Relaxed structures: AuSbTe

In AuSbTe, every Sb atom was replaced by As or Bi. Each began in the structure of AuSbTe, and the atoms and the lattice relaxed within its symmetry.

AuSbTe (C2/c), relaxed in PBEsol (doubtful: it relaxed to a cell whose proportions differ from the given one's by over 8%):
{"group": "C2/c", "cell": {"a": 12.083, "b": 4.329, "c": 12.343, "beta": 106.21}, "sites": [["Au", "8f", 0.1277, 0.2381, 0.1261], ["Sb", "8f", 0.0311, 0.2286, 0.9004], ["Te", "8f", 0.2018, 0.1864, 0.3555]]}

AuSbTe (C2/c), relaxed in r2SCAN:
{"group": "C2/c", "cell": {"a": 12.092, "b": 4.667, "c": 12.556, "beta": 105.89}, "sites": [["Au", "8f", 0.1295, 0.2096, 0.1284], ["Sb", "8f", 0.0299, 0.2149, 0.9078], ["Te", "8f", 0.2004, 0.1288, 0.3536]]}

AuSbTe (C2/c), relaxed in HISS:
{"group": "C2/c", "cell": {"a": 11.947, "b": 4.747, "c": 12.473, "beta": 105.0}, "sites": [["Au", "8f", 0.1328, 0.2052, 0.1309], ["Sb", "8f", 0.0294, 0.2051, 0.9118], ["Te", "8f", 0.2001, 0.118, 0.3541]]}

AuAsTe (C2/c), relaxed in PBEsol (doubtful: it relaxed to a cell whose proportions differ from the given one's by over 8%):
{"group": "C2/c", "cell": {"a": 11.544, "b": 4.257, "c": 11.954, "beta": 104.69}, "sites": [["As", "8f", 0.0315, 0.2212, 0.9073], ["Au", "8f", 0.1229, 0.2188, 0.1227], ["Te", "8f", 0.195, 0.1558, 0.3555]]}

AuAsTe (C2/c), relaxed in r2SCAN:
{"group": "C2/c", "cell": {"a": 11.562, "b": 4.622, "c": 12.155, "beta": 104.43}, "sites": [["As", "8f", 0.0326, 0.2083, 0.9147], ["Au", "8f", 0.126, 0.1797, 0.1252], ["Te", "8f", 0.1978, 0.0999, 0.3547]]}

AuAsTe (C2/c), relaxed in HISS:
{"group": "C2/c", "cell": {"a": 11.384, "b": 4.738, "c": 12.134, "beta": 102.31}, "sites": [["As", "8f", 0.0307, 0.1916, 0.9243], ["Au", "8f", 0.1318, 0.1742, 0.1302], ["Te", "8f", 0.1974, 0.0899, 0.3555]]}

AuBiTe (C2/c), relaxed in PBEsol (doubtful: it relaxed to a cell whose proportions differ from the given one's by over 8%):
{"group": "C2/c", "cell": {"a": 12.387, "b": 4.337, "c": 12.702, "beta": 107.65}, "sites": [["Au", "8f", 0.1344, 0.2391, 0.1284], ["Bi", "8f", 0.0304, 0.2348, 0.8995], ["Te", "8f", 0.2047, 0.2004, 0.3546]]}

AuBiTe (C2/c), relaxed in HISS:
{"group": "C2/c", "cell": {"a": 12.133, "b": 4.767, "c": 12.729, "beta": 105.63}, "sites": [["Au", "8f", 0.1372, 0.2128, 0.1327], ["Bi", "8f", 0.0283, 0.2141, 0.9093], ["Te", "8f", 0.2008, 0.1285, 0.3527]]}

AuBiTe (C2/c), held on the lattice of AuSbTe, relaxed in HSE06:
{"group": "C2/c", "cell": {"a": 11.999, "b": 4.697, "c": 12.496, "beta": 105.13}, "sites": [["Au", "8f", 0.1363, 0.2257, 0.1307], ["Bi", "8f", 0.0267, 0.2198, 0.9044], ["Te", "8f", 0.2006, 0.1511, 0.3543]]}

AuBiTe (C2/c), held on the lattice of AuSbTe, relaxed in PBEsol (doubtful: it relaxed to a cell whose proportions differ from the given one's by over 8%):
{"group": "C2/c", "cell": {"a": 12.115, "b": 4.313, "c": 12.339, "beta": 106.29}, "sites": [["Au", "8f", 0.1345, 0.2426, 0.128], ["Bi", "8f", 0.0297, 0.2399, 0.8962], ["Te", "8f", 0.2062, 0.2153, 0.3576]]}

AuBiTe (C2/c), held on the lattice of AuSbTe, relaxed in r2SCAN:
{"group": "C2/c", "cell": {"a": 12.101, "b": 4.664, "c": 12.565, "beta": 105.9}, "sites": [["Au", "8f", 0.1343, 0.2241, 0.1292], ["Bi", "8f", 0.0277, 0.2251, 0.9025], ["Te", "8f", 0.2012, 0.1538, 0.3537]]}

AuBiTe (C2/c), held on the lattice of AuSbTe, relaxed in HISS:
{"group": "C2/c", "cell": {"a": 11.946, "b": 4.744, "c": 12.474, "beta": 105.03}, "sites": [["Au", "8f", 0.1368, 0.2223, 0.1317], ["Bi", "8f", 0.0264, 0.2148, 0.906], ["Te", "8f", 0.2008, 0.1421, 0.3543]]}
